Hexagonal SrPdAs from first principles

SrPdAs was derived from BaPdAs (P-6m2) by replacing Ba by Sr.

Method
VASP relaxed the cell in r2SCAN, with PBE PAW potentials (As, Sr_sv, Pd), a 520 eV cutoff, Gaussian smearing of 0.1 eV. That geometry also served for RPA@r2SCAN (VASP). A copy was also relaxed with the hybrid HSE06 (VASP) and PBEsol (VASP).

Computing times, on virtual CPUs of a shared Intel Xeon server
Method | k-points | One run
r2SCAN (VASP) | 10×10×8 | not given
PBEsol (VASP) | 10×10×8 | not given
LAK (VASP) | 10×10×8 | not given
HSE06 (VASP) | 8×8×8 | not given
sX-LDA (VASP) | 8×8×8 | not given
RPA@r2SCAN (VASP) | n/a | not given
PBEsol+DMFT (w2dynamics) | 16×16×12 | 7.6 min on 8 CPUs
One run is the wall time to compute the 3-atom cell from scratch, at fixed geometry with those k-points, plus any analysis of its bands, orbitals and charges, which differs between methods. HSE06 (VASP) takes its exact exchange from every second k-point along each axis. sX-LDA (VASP) takes its exact exchange from every second k-point along each axis. The RPA's time for a cell covers about twenty starts of its program, on the primitive cell and several k-meshes, which count as one run. DMFT's k-points and times are for primitive cells, which can have fewer atoms, and one run covers its bands and all the iterations of its loop.

The RPA's numerical error is about 5 meV per atom in a crystal with a clear gap and 15 in one without, or at times three times that, so it doesn't resolve smaller differences. The Fermi velocity is from interpolated bands, which at times puts it 10 to 20% too low. HSE06 tends to make a metal's bands too wide and its moments too large, so a GGA is often nearer to measurement. The density of states is a broadened average over interpolated bands, and can be 20% or more from the value at the Fermi level itself. A review of the runs doubts the density of states, as the average over energy may be far from the value at the Fermi level itself, and can even change the other way.

Structure
The crystal is hexagonal (P-6m2). Its primitive cell in fractional coordinates:
a, b, c = 4.29, 4.29, 4.474 Å; α, β, γ = 90°, 90°, 120°
As 0.6667 0.3333 0.5
Pd 0.3333 0.6667 0.5
Sr 0 0 0

Properties
Property | r2SCAN | HSE06 | PBEsol | RPA@r2SCAN
Formation energy (eV/atom) | −1.087 | −1.115 | −0.960 | −1.019
Volume per atom (Å³) | 23.77 | 23.67 | 23.11 | n/a
Bulk modulus (GPa) | 71 | n/a | 72 | n/a
Density of states at E_F (states/eV per atom) | 0.47 | 0.36 | 0.50 | n/a
Shear modulus (GPa) | 33 | n/a | 33 | n/a
Debye temperature from elasticity (K) | 265 | n/a | 263 | n/a
Highest phonon at Γ (cm⁻¹) | n/a | n/a | 223 | n/a
Mean Fermi velocity (10⁵ m/s) | 6.1 | 7.9 | 5.7 | n/a

It has no band gap in r2SCAN, and the states at the Fermi level are mainly Pd d and As p. It has none in HSE06 or sX-LDA either. Dynamical mean-field theory (PBEsol+DMFT in w2dynamics; U = 5.1 eV and J = 0.7 eV on Pd d; a static U of 2 eV on As p) describes the paramagnet at 600 K. Such results depend on U and J, and some true Mott insulators stay metals. The paramagnet is a Fermi liquid. It has a mass enhancement of 1.0 and no large unscreened d moment.

Experiment
A sample of this composition has been made, with a cell that fits P63/mmc (Redemann et al., 2020).

Stability
At 0 K, PBEsol finds no imaginary vibration at the zone centre.